Relaxed structures: Cu2SSe

In Cu2SSe, a fraction x of the S atoms was replaced by Te. Every composition used one cell of 12 atoms with 3 of these sites, and the atoms and the lattice relaxed.

Cu2SSe (P3m1), relaxed in PBEsol (VASP):
{"group": "P3m1", "cell": {"a": 3.792, "c": 16.869}, "sites": [["Cu", "1b", "1/3", "2/3", 0.0977], ["Cu", "1b", "1/3", "2/3", 0.3883], ["Cu", "1b", "1/3", "2/3", 0.7108], ["Cu", "1c", "2/3", "1/3", 0.2881], ["Cu", "1c", "2/3", "1/3", 0.6164], ["Cu", "1c", "2/3", "1/3", 0.9041], ["S", "1a", 0, 0, 0.0635], ["S", "1a", 0, 0, 0.4281], ["S", "1a", 0, 0, 0.937], ["Se", "1a", 0, 0, 0.5649], ["Se", "1b", "1/3", "2/3", 0.2413], ["Se", "1c", "2/3", "1/3", 0.7598]]}

Cu2TeSe (P3m1), unstable to distortion according to a learned potential, relaxed in PBEsol (VASP):
{"group": "P3m1", "cell": {"a": 4.054, "c": 18.082}, "sites": [["Cu", "1b", "1/3", "2/3", 0.1181], ["Cu", "1b", "1/3", "2/3", 0.3814], ["Cu", "1b", "1/3", "2/3", 0.7664], ["Cu", "1c", "2/3", "1/3", 0.2773], ["Cu", "1c", "2/3", "1/3", 0.6029], ["Cu", "1c", "2/3", "1/3", 0.8691], ["Se", "1a", 0, 0, 0.5738], ["Se", "1b", "1/3", "2/3", 0.2498], ["Se", "1c", "2/3", "1/3", 0.7381], ["Te", "1a", 0, 0, 0.0733], ["Te", "1a", 0, 0, 0.4303], ["Te", "1a", 0, 0, 0.9196]]}
